Computed properties of MoTi2Al6 (C222)

MoTi2Al6 was derived from NbW2Al6 (C222; itself made from WAl2 by substitution) by replacing W by Ti, then replacing Nb by Mo.

VASP relaxed the cell in r2SCAN, with PBE PAW potentials (Al, Ti_sv, Mo_sv), a 450 eV cutoff, Gaussian smearing of 0.1 eV. That geometry also served for PBEsol+SOC (GPAW). A copy was also relaxed with PBEsol (VASP) and the machine-learned potential PET-OMat-S.

Computing times, on virtual CPUs of a shared Intel Xeon server
Method | k-points | One run
r2SCAN (VASP) | 7×7×5 | not given
r2SCAN (GPAW) | 7×7×5 | 2.7 min on 6 CPUs
PBEsol (VASP) | 7×7×5 | not given
PBEsol+SOC (GPAW) | 7×7×5 | 3.1 min on 2 CPUs
SCAN (VASP) | 7×7×5 | not given
PET-OMat-S | n/a | under 1 s on 1 CPU
One run is the wall time to compute the 9-atom cell from scratch, at fixed geometry with those k-points, plus any analysis of its bands, orbitals and charges, which differs between methods.

A machine-learned potential finds that this structure, once disturbed, distorts and gains at least 43 meV per atom. The density of states is a broadened average over interpolated bands, and can be 20% or more from the value at the Fermi level itself.

Orthorhombic, C222 (No. 21), with a = 4.952 Å, b = 8.483 Å, c = 6.891 Å
Al 4h (0, 0.172, 1/2), 8l (0.233, 0.588, 0.176)
Mo 2c (0, 1/2, 1/2)
Ti 4k (1/4, 1/4, 0.159)

At 0 K, PET-OMat-S finds it unstable, with imaginary vibration at the zone centre (down to 80i cm⁻¹).

Formation energy (eV/atom): r2SCAN gives −0.171, PBEsol gives −0.154, PET-OMat-S gives −0.185
Volume per atom (Å³): r2SCAN gives 16.08, PBEsol gives 15.96, PET-OMat-S gives 16.32
Density of states at E_F (states/eV per atom): r2SCAN gives 0.85, PBEsol gives 0.93, PBEsol+SOC gives 0.93

It has no band gap in r2SCAN.